VTaCTe2 (P3m1)

VTaCTe2 was modelled from VTaCSe2 (P3m1) by replacing Se by Te.

Method
Structure relaxed by r2SCAN+D3(BJ) in our DFT code. Relaxed separately: the hybrid HSE06+D3(BJ) (our DFT code) and rVV10 (our DFT code).

Computing times, on virtual CPUs of a shared AMD EPYC server
Method | k-points | One run
r2SCAN+D3(BJ) (our DFT code) | 14×14×5 | 62 s on 1 CPU
r2SCAN+D3(BJ) (VASP) | 14×14×5 | not given
rVV10 (our DFT code) | 14×14×5 | 44 s on 1 CPU
mBEEF (VASP) | 14×14×5 | not given
r2SCAN+rVV10 (our DFT code) | 14×14×5 | 55 s on 1 CPU
HSE06+D3(BJ) (our DFT code) | 11×11×4 | 62 s on 4 CPUs
RPA@r2SCAN (VASP) | n/a | not given
PBEsol+DMFT (w2dynamics) | 16×16×6 | not given
One run is the wall time to compute the 5-atom cell from scratch, at fixed geometry with those k-points, plus any analysis of its bands, orbitals and charges, which differs between methods. The RPA's time for a cell covers about twenty starts of its program, on the primitive cell and several k-meshes, which count as one run. DMFT's k-points and times are for primitive cells, which can have fewer atoms, and one run covers its bands and all the iterations of its loop.

The formation energy's elemental references include diamond-cubic C. HSE06+D3(BJ) (our DFT code): In tests on layered crystals, this functional made a layer's own lattice about 1% too small, and put the layers about 3% too close. HSE06+D3(BJ) tends to make a metal's bands too wide and its moments too large, so a GGA is often nearer to measurement. The density of states is a broadened average over interpolated bands, and can be 20% or more from the value at the Fermi level itself.

Structure
data_VTaCTe2
_symmetry_space_group_name_H-M 'P3m1'
_symmetry_Int_Tables_number 156
_cell_length_a 3.333
_cell_length_b 3.333
_cell_length_c 9.566
_cell_angle_alpha 90
_cell_angle_beta 90
_cell_angle_gamma 120
loop_
_atom_site_label
_atom_site_fract_x
_atom_site_fract_y
_atom_site_fract_z
C1 0.6667 0.3333 0.121
V1 0.3333 0.6667 0.2247
Te1 0 0 0.4235
Te2 0.3333 0.6667 0.7922
Ta1 0 0 0.0062

Properties
Property | Method and value
Formation energy (eV/atom) | r2SCAN+D3(BJ) gives −0.493, HSE06+D3(BJ) gives −0.543, rVV10 gives −0.346
Volume per atom (Å³) | r2SCAN+D3(BJ) gives 18.40, HSE06+D3(BJ) gives 16.93, rVV10 gives 19.27
Bulk modulus (GPa) | HSE06+D3(BJ) gives 94
Density of states at E_F (states/eV per atom) | r2SCAN+D3(BJ) gives 0.32, HSE06+D3(BJ) gives 0.22, rVV10 gives 0.45
Shear modulus (GPa) | HSE06+D3(BJ) gives 79
Highest phonon at Γ (cm⁻¹) | HSE06+D3(BJ) gives 605, rVV10 gives 524

It has no band gap in r2SCAN+D3(BJ), and the states at the Fermi level are mainly V d and Ta d. It has none in HSE06+D3(BJ) either. Dynamical mean-field theory (PBEsol+DMFT in w2dynamics; U = 4.9 eV and J = 0.64 eV on V d; a static U of 2 eV on Te p) describes the paramagnet at 600 K. Such results depend on U and J, and some true Mott insulators stay metals. The paramagnet is a Fermi liquid. It has a mass enhancement of 1.2 and no large unscreened d moment.

Stability
At 0 K, rVV10 finds no imaginary vibration at the zone centre. The RPA's numerical error is about 5 meV per atom in a crystal with a clear gap and 15 in one without, or at times three times that, so it doesn't resolve smaller differences. In RPA@r2SCAN (VASP), at the r2SCAN+D3(BJ) geometry, this crystal's formation energy from the elements is −0.484 eV/atom.